Relaxed structures: Pt10HgPbSi2

One point defect at a time was put into Pt10HgPbSi2: Si vacancy; Pb-on-Pt antisite (site 3 of 4). The perfect cell has 28 atoms. Its lattice was held, and the atoms relaxed.

A neutral Si vacancy in Pt10HgPbSi2 (Pmmm), 28-atom cell, relaxed in PBEsol (Quantum ESPRESSO):
{"group": "Fmm2", "cell": {"a": 7.897, "b": 14.301, "c": 15.794}, "sites": [["Hg", "8b", 0.25, 0.25, 0.2487], ["Pb", "8b", 0.25, 0.25, 0.0008], ["Pt", "8c", 0, 0.0956, 0.0039], ["Pt", "8c", 0, 0.0968, 0.246], ["Pt", "8c", 0, 0.0984, 0.5001], ["Pt", "8c", 0, 0.1, 0.7503], ["Pt", "8c", 0, 0.2484, 0.125], ["Pt", "8c", 0, 0.2499, 0.3745], ["Pt", "16e", 0.2431, 0.0953, 0.1265], ["Pt", "16e", 0.2498, 0.0999, 0.3737], ["Si", "4a", 0, 0, 0.3722], ["Si", "4a", 0, 0, 0.626], ["Si", "4a", 0, 0, 0.8767]]}

A neutral Pb-on-Pt antisite (site 3 of 4) in Pt10HgPbSi2 (Pmmm), 28-atom cell, relaxed in PBEsol (Quantum ESPRESSO):
{"group": "Fmm2", "cell": {"a": 7.897, "b": 14.301, "c": 15.794}, "sites": [["Hg", "8d", 0.2235, 0, 0.0051], ["Pb", "4a", 0, 0, 0.3827], ["Pb", "8d", 0.2277, 0, 0.7419], ["Pt", "4a", 0, 0, 0.1366], ["Pt", "4a", 0, 0, 0.6112], ["Pt", "4a", 0, 0, 0.8723], ["Pt", "8c", 0, 0.1494, 0.25], ["Pt", "8c", 0, 0.1502, 0.5009], ["Pt", "8c", 0, 0.1532, 0.9998], ["Pt", "8c", 0, 0.1547, 0.7505], ["Pt", "16e", 0.2457, 0.1506, 0.8759], ["Pt", "16e", 0.2495, 0.1514, 0.6239], ["Si", "8c", 0, 0.2472, 0.3758], ["Si", "8c", 0, 0.249, 0.1252]]}
